Relaxed structures: GeS

One point defect at a time was put into GeS: Ge vacancy; S vacancy; Cu interstitial. The perfect cell has 32 atoms. Its lattice was held, and the atoms relaxed.

A neutral Ge vacancy in GeS (R3m), 32-atom cell, relaxed in PBEsol (GPAW):
{"group": "R3m", "cell": {"a": 15.039, "c": 9.405}, "sites": [["Ge", "9b", 0.084, 0.1679, 0.6679], ["Ge", "9b", 0.1614, 0.0807, 0.3267], ["Ge", "9b", 0.1668, 0.3337, 0.3448], ["Ge", "18c", 0.0892, 0.4189, 0.663], ["S", "3a", 0, 0, 0.5161], ["S", "9b", 0.0022, 0.5011, 0.519], ["S", "9b", 0.0829, 0.1658, 0.1895], ["S", "9b", 0.1713, 0.0856, 0.8531], ["S", "18c", 0.0029, 0.2505, 0.5235]]}

A neutral S vacancy in GeS (R3m), 32-atom cell, relaxed in PBEsol (GPAW):
{"group": "R3m", "cell": {"a": 15.039, "c": 9.405}, "sites": [["Ge", "3a", 0, 0, 0.9968], ["Ge", "9b", 0.0863, 0.1725, 0.6732], ["Ge", "9b", 0.1334, 0.0667, 0.3447], ["Ge", "9b", 0.167, 0.3341, 0.3335], ["Ge", "18c", 0.0844, 0.4122, 0.6671], ["S", "9b", 0.013, 0.5065, 0.5004], ["S", "9b", 0.082, 0.164, 0.1853], ["S", "9b", 0.1697, 0.0849, 0.8559], ["S", "18c", 0.001, 0.2512, 0.5224]]}

A neutral Cu interstitial in GeS (R3m), 32-atom cell, relaxed in PBEsol (GPAW):
{"group": "R3m", "cell": {"a": 15.039, "c": 9.405}, "sites": [["Cu", "3a", 0, 0, 0.2528], ["Ge", "3a", 0, 0, 0.9775], ["Ge", "9b", 0.003, 0.5015, 0.0089], ["Ge", "9b", 0.0825, 0.165, 0.673], ["Ge", "9b", 0.1866, 0.0933, 0.355], ["Ge", "18c", 0.0858, 0.4189, 0.6802], ["S", "3a", 0, 0, 0.5198], ["S", "9b", 0.001, 0.5005, 0.5128], ["S", "9b", 0.0875, 0.175, 0.1734], ["S", "9b", 0.1663, 0.0831, 0.8424], ["S", "18c", 0.0834, 0.4155, 0.1781]]}
